Relaxed structures: Sb4S3Se3

Biaxial strain was applied to a sheet of Sb4S3Se3 in its plane. Positive strain is tensile. Only the atoms relaxed in the strained cells.

A sheet of Sb4S3Se3, relaxed in PBE (GPAW) (doubtful):
10
Lattice="3.9355 0 0 0 9.5682 0 0 0 17.8771" pbc="T T F"
Se 1.968 5.835 5.583
Sb 0 4.674 6.965
Se 0 0.632 7.366
Sb 1.968 8.222 7.997
Se 0 6.35 9.039
S 1.968 3.172 9.086
Sb 0 1.351 9.909
S 1.968 9.051 10.353
Sb 1.968 4.694 11.094
S 0 3.553 12.265

A sheet of Sb4S3Se3, -1% biaxial strain in its plane, relaxed in PBE (GPAW) (doubtful):
10
Lattice="3.8974 0 0 0 9.4743 0 0 0 17.8771" pbc="T T F"
Se 1.949 5.747 5.543
Sb 0 4.584 6.936
Se 0 0.67 7.383
Sb 1.949 8.14 7.966
Se 0 6.27 9.002
S 1.949 3.161 9.123
Sb 0 1.336 9.936
S 1.949 8.921 10.336
Sb 1.949 4.692 11.125
S 0 3.548 12.308

A sheet of Sb4S3Se3, +1% biaxial strain in its plane, relaxed in PBE (GPAW) (doubtful):
10
Lattice="3.9761 0 0 0 9.6657 0 0 0 17.8771" pbc="T T F"
Se 1.988 5.948 5.632
Sb 0 4.781 6.998
Se 0 0.581 7.345
Sb 1.988 8.306 8.039
S 1.988 3.183 9.038
Se 0 6.431 9.089
Sb 0 1.368 9.874
S 1.988 9.194 10.377
Sb 1.988 4.685 11.057
S 0 3.542 12.211

A sheet of Sb4S3Se3, +2% biaxial strain in its plane, relaxed in PBE (GPAW) (doubtful):
10
Lattice="4.0155 0 0 0 9.7614 0 0 0 17.8771" pbc="T T F"
Se 2.008 6.068 5.685
Sb 0 4.892 7.032
Se 0 0.519 7.321
Sb 2.008 8.387 8.084
S 2.008 3.197 8.983
Se 0 6.506 9.146
Sb 0 1.386 9.835
S 2.008 9.344 10.402
Sb 2.008 4.673 11.018
S 0 3.523 12.153
